Relaxed structures: RbHg2InTe4

One point defect at a time was put into RbHg2InTe4: Rb vacancy; Te-on-Hg antisite; Rb interstitial. The perfect cell has 32 atoms. Its lattice was held, and the atoms relaxed.

A neutral Rb vacancy in RbHg2InTe4 (I222), 32-atom cell, spin-polarized, relaxed in PBEsol:
{"group": "F222", "cell": {"a": 14.646, "b": 17.581, "c": 18.457}, "sites": [["Hg", "16k", 0.0004, 0.2464, 0.9127], ["Hg", "16k", 0.2477, 0.0004, 0.1621], ["In", "8g", 0, 0, 0.2512], ["In", "8h", 0.25, 0.25, 0], ["Rb", "4b", 0, 0, 0.5], ["Rb", "4c", 0.25, 0.25, 0.25], ["Rb", "4d", 0.25, 0.25, 0.75], ["Te", "16k", 0.1077, 0.0962, 0.1659], ["Te", "16k", 0.1104, 0.0941, 0.6621], ["Te", "16k", 0.1391, 0.1567, 0.4125], ["Te", "16k", 0.141, 0.1511, 0.9184]]}

A neutral Te-on-Hg antisite in RbHg2InTe4 (I222), 32-atom cell, relaxed in PBEsol:
32
Lattice="7.3228 -8.7904 0 7.3228 8.7904 0 -7.3228 0 9.2283" pbc="T T T"
In 3.705 4.44 0.061
In 10.941 4.351 0.061
Te 2.045 -2.717 1.608
Te 5.278 2.717 1.608
Hg 7.323 4.395 1.602
Te 5.144 -6.17 1.682
Te 9.501 -2.621 1.682
Te 7.323 -4.395 2.45
Hg 10.984 0 2.732
Hg 3.661 0 2.852
Te 8.817 1.55 2.918
Te 5.828 7.24 2.918
Te 5.623 -1.925 2.992
Te 1.7 1.925 2.992
In 7.317 -0.225 4.501
In 0.006 0.225 4.501
Rb 3.457 -4.454 4.653
Rb 3.866 4.454 4.653
Te 1.515 -1.551 6.08
Hg -3.661 0 6.08
Hg 3.661 0 6.11
Te 5.808 1.551 6.08
Te -1.658 1.738 6.165
Te 1.658 7.052 6.165
Te 5.259 -2.722 7.616
Te 2.064 2.722 7.616
Hg 0 4.395 7.589
Te 2.077 -6.023 7.738
Te -2.077 -2.768 7.738
Hg 0 -4.395 7.876
Rb 0.052 -8.765 9.168
Rb -0.052 -0.025 9.168

A neutral Rb interstitial in RbHg2InTe4 (I222), 32-atom cell, relaxed in PBEsol:
33
Lattice="7.3228 -8.7904 0 7.3228 8.7904 0 -7.3228 0 9.2283" pbc="T T T"
In 3.68 -4.408 0.018
In 11.001 -4.355 0.007
Rb 14.571 0.013 0.008
Hg 7.343 -4.36 1.14
Te 2.088 -2.679 1.587
Te 5.296 2.722 1.571
Te 5.265 -6.012 1.704
Te 9.438 -2.726 1.682
Hg 7.328 4.451 1.813
Hg 11.002 0.047 2.89
Te 5.749 -1.614 2.967
Te 1.587 1.657 2.951
Te 8.899 1.689 2.969
Te 5.736 7.135 2.997
Hg 3.686 0.047 3.096
Rb 3.401 -4.398 4.616
Rb 7.332 -4.378 4.604
In 0.016 0.004 4.614
In 7.326 0.05 4.629
Rb 3.941 4.408 4.615
Hg -3.638 -0.024 6.141
Te 1.578 -1.691 6.225
Hg 3.742 -0.117 6.302
Te -1.583 1.649 6.264
Te 5.716 1.691 6.269
Te 1.577 7.168 6.279
Hg 0.02 -4.401 7.388
Te 5.285 -2.773 7.546
Te 2.156 2.748 7.542
Te 2.086 -6.082 7.666
Te -2.036 -2.703 7.662
Hg 0.031 4.337 8.062
Rb 0.106 0.009 9.215
